Relaxed structures: BiSb3Te6

One point defect at a time was put into BiSb3Te6: Sb vacancy (site 2 of 3); Te vacancy (site 2 of 6). The perfect cell has 30 atoms. Its lattice was held, and the atoms relaxed.

BiSb3Te6 (Cm), relaxed in r2SCAN+D3(BJ) (VASP):
{"group": "Cm", "cell": {"a": 7.462, "b": 4.308, "c": 20.835, "beta": 96.86}, "sites": [["Bi", "2a", 0.3012, 0.5, 0.4041], ["Sb", "2a", 0.1978, 0.5, 0.0933], ["Sb", "2a", 0.1995, 0, 0.5994], ["Sb", "2a", 0.3016, 0, 0.9038], ["Te", "2a", 0.0015, 0.5, 0.5046], ["Te", "2a", 0.106, 0, 0.3189], ["Te", "2a", 0.1075, 0.5, 0.8223], ["Te", "2a", 0.3917, 0, 0.1747], ["Te", "2a", 0.3935, 0.5, 0.6805], ["Te", "2a", 0.4996, 0.5, 0.9985]]}

BiSb3Te6 (Cm), relaxed in optB88-vdW (CP2K):
{"group": "Cm", "cell": {"a": 7.638, "b": 4.41, "c": 20.938, "beta": 96.98}, "sites": [["Bi", "2a", 0.1992, 0, 0.5976], ["Sb", "2a", 0.199, 0.5, 0.0978], ["Sb", "2a", 0.3, 0.5, 0.3992], ["Sb", "2a", 0.3017, 0, 0.9046], ["Te", "2a", 0.0004, 0, 0.0014], ["Te", "2a", 0.1057, 0, 0.3172], ["Te", "2a", 0.1073, 0.5, 0.8224], ["Te", "2a", 0.3934, 0, 0.1802], ["Te", "2a", 0.3947, 0.5, 0.6834], ["Te", "2a", 0.4987, 0, 0.4962]]}

A neutral Sb vacancy (site 2 of 3) in BiSb3Te6 (Cm), 30-atom cell, relaxed in r2SCAN+D3(BJ) (VASP):
29
Lattice="0 7.4621 0 6.4623 -3.731 0 -2.1541 -1.2437 -20.6856" pbc="T T T"
Sb 0.002 0.001 -18.759
Sb 4.313 0.013 -18.738
Sb 2.167 3.728 -18.738
Te 4.314 -2.487 -17.047
Te 2.17 1.253 -17.036
Te 0.003 4.98 -17.047
Te 2.162 -1.249 -14.087
Te -0.001 2.497 -14.087
Te 4.285 2.474 -14
Bi 4.31 -0.072 -12.23
Bi 0.051 0.029 -12.246
Bi 2.093 3.769 -12.23
Te 4.308 -2.543 -10.237
Te 2.169 1.252 -10.238
Te -0.048 5.003 -10.237
Sb 2.149 -1.254 -8.201
Sb -0.011 2.488 -8.201
Te 4.292 -0.089 -6.663
Te 0.045 0.026 -6.697
Te 2.069 3.762 -6.663
Te 4.322 -2.498 -3.757
Te 2.184 1.261 -3.776
Te -0.002 4.992 -3.757
Sb 4.305 2.485 -2.079
Sb 2.164 -1.245 -2.047
Sb 0.004 2.497 -2.047
Te 4.318 -0.006 -0.064
Te 2.154 3.742 -0.064
Te 0.024 0.014 -0.049

A neutral Sb vacancy (site 2 of 3) in BiSb3Te6 (Cm), 30-atom cell, relaxed in PBE+D3(BJ) (Quantum ESPRESSO):
29
Lattice="0 7.4517 0 6.4534 -3.7259 0 -2.1511 -1.242 -19.8627" pbc="T T T"
Sb -0.01 -0.006 -17.948
Sb 4.305 0.006 -17.921
Sb 2.158 3.725 -17.921
Te 4.298 -2.477 -16.203
Te 2.14 1.235 -16.192
Te 0.004 4.961 -16.203
Te 2.156 -1.236 -13.675
Te 0.008 2.485 -13.675
Te 4.297 2.481 -13.625
Bi 4.303 -0.063 -11.791
Bi 0.039 0.022 -11.8
Bi 2.097 3.758 -11.791
Te 4.293 -2.533 -9.797
Te 2.198 1.269 -9.804
Te -0.047 4.984 -9.797
Sb 2.149 -1.249 -7.798
Sb -0.008 2.486 -7.798
Te -0.003 -0.002 -6.203
Te 4.295 0.011 -6.232
Te 2.157 3.714 -6.232
Te 4.309 -2.46 -3.802
Te 2.153 1.243 -3.813
Te 0.024 4.962 -3.802
Sb 4.309 2.488 -2.147
Sb 2.153 -1.25 -2.029
Sb -0.005 2.49 -2.029
Te 0.009 0.005 -0.065
Te 4.305 -0.004 -0.075
Te 2.149 3.73 -0.075

A neutral Sb vacancy (site 2 of 3) in BiSb3Te6 (Cm), 30-atom cell, relaxed in optB88-vdW (CP2K):
29
Lattice="0 7.6381 0 6.6148 -3.819 0 -2.2049 -1.273 -20.7827" pbc="T T T"
Sb -0.007 -0.004 -18.799
Sb 4.421 0.011 -18.772
Sb 2.22 3.823 -18.772
Te 4.416 -2.546 -17.054
Te 0.003 5.097 -17.054
Te 2.211 1.276 -17.042
Te 2.209 -1.274 -14.212
Te 4.388 2.533 -14.167
Te 0.001 2.55 -14.212
Bi 4.409 -0.066 -12.321
Bi 0.036 0.021 -12.344
Bi 2.147 3.851 -12.321
Te 4.402 -2.594 -10.317
Te 2.219 1.281 -10.333
Te -0.046 5.109 -10.317
Sb 2.196 -1.281 -8.141
Sb -0.012 2.543 -8.141
Te 0.02 0.012 -6.588
Te 4.396 -0.029 -6.605
Te 2.173 3.821 -6.605
Te 4.42 -2.536 -3.86
Te 2.227 1.286 -3.876
Te 0.014 5.096 -3.86
Sb 4.416 2.55 -2.194
Sb 2.218 -1.277 -2.09
Sb 0.003 2.559 -2.09
Te 0.02 0.011 -0.053
Te 4.42 -0.013 -0.077
Te 2.199 3.835 -0.077

A neutral Te vacancy (site 2 of 6) in BiSb3Te6 (Cm), 30-atom cell, relaxed in r2SCAN+D3(BJ) (VASP):
29
Lattice="0 7.4621 0 6.4623 -3.731 0 -2.1541 -1.2437 -20.6856" pbc="T T T"
Sb -0.038 -0.006 -18.795
Sb 4.305 -0.002 -18.782
Sb 2.13 3.702 -18.795
Te 4.284 -2.509 -17.102
Te 2.123 1.234 -17.102
Te -0.034 4.955 -17.082
Te 2.129 -1.258 -14.051
Te -0.023 2.478 -14.072
Te 4.288 2.473 -14.072
Bi 0 -0.02 -12.312
Bi 4.388 0.046 -12.273
Bi 2.137 3.741 -12.312
Te 0.007 4.978 -10.255
Te 4.285 -2.545 -10.155
Te 2.093 1.253 -10.155
Sb 0.067 2.494 -8.289
Sb 4.347 2.542 -8.289
Sb 2.402 -1.101 -8.078
Te 0.053 0.023 -6.645
Te 2.201 3.765 -6.645
Te 4.287 -2.467 -3.727
Te 2.161 1.215 -3.727
Te -0.059 4.94 -3.737
Sb 2.151 -1.246 -2.038
Sb -0.033 2.481 -2.045
Sb 4.286 2.462 -2.045
Te 4.276 -0.019 -0.097
Te 2.13 3.711 -0.053
Te 6.433 3.72 -0.053

A neutral Te vacancy (site 2 of 6) in BiSb3Te6 (Cm), 30-atom cell, relaxed in PBE+D3(BJ) (Quantum ESPRESSO):
29
Lattice="0 7.4517 0 6.4534 -3.7259 0 -2.1511 -1.242 -19.8627" pbc="T T T"
Sb -0.007 0.004 -17.975
Sb 4.316 0.008 -17.952
Sb 2.151 3.718 -17.975
Te 4.3 -2.493 -16.262
Te 2.142 1.245 -16.262
Te 0.007 4.972 -16.211
Te 2.167 -1.233 -13.672
Te -0.023 2.498 -13.656
Te 4.303 2.457 -13.656
Bi -0.001 0 -11.906
Bi 2.151 3.725 -11.906
Bi 4.308 0.003 -11.782
Te 4.299 -2.565 -9.77
Te 2.079 1.28 -9.77
Te 0.063 5.004 -9.781
Sb 2.287 -1.164 -7.838
Sb 4.309 2.339 -7.828
Sb -0.122 2.562 -7.828
Te -0.006 0.003 -6.262
Te 2.151 3.719 -6.262
Te 4.297 -2.432 -3.726
Te 2.194 1.211 -3.726
Te -0.037 4.947 -3.718
Sb 2.161 -1.236 -2.006
Sb -0.002 2.479 -2.027
Sb 4.297 2.485 -2.027
Te 4.304 0.001 -0.067
Te 6.443 -3.717 -0.039
Te 2.154 3.712 -0.039

A neutral Te vacancy (site 2 of 6) in BiSb3Te6 (Cm), 30-atom cell, relaxed in optB88-vdW (CP2K):
29
Lattice="0 7.6381 0 6.6148 -3.819 0 -2.2049 -1.273 -20.7827" pbc="T T T"
Sb -0.035 -0.002 -18.838
Sb 4.414 0.002 -18.817
Sb 2.185 3.79 -18.838
Te 4.387 -2.567 -17.119
Te 2.175 1.264 -17.119
Te -0.031 5.074 -17.089
Te 2.193 -1.28 -14.169
Te -0.022 2.541 -14.187
Te 4.395 2.529 -14.187
Bi 0.003 -0.017 -12.411
Bi 4.49 0.047 -12.355
Bi 2.192 3.83 -12.411
Te 0.016 5.101 -10.31
Te 4.386 -2.619 -10.216
Te 2.13 1.289 -10.216
Sb 0.042 2.559 -8.293
Sb 4.442 2.576 -8.293
Sb 2.442 -1.136 -8.11
Te 0.041 0.018 -6.631
Te 2.241 3.846 -6.631
Te 4.391 -2.515 -3.794
Te 2.223 1.242 -3.794
Te -0.064 5.055 -3.804
Sb 2.208 -1.271 -2.082
Sb -0.028 2.541 -2.089
Sb 4.392 2.525 -2.089
Te 4.377 -0.019 -0.097
Te 2.183 3.797 -0.04
Te 6.585 3.811 -0.04
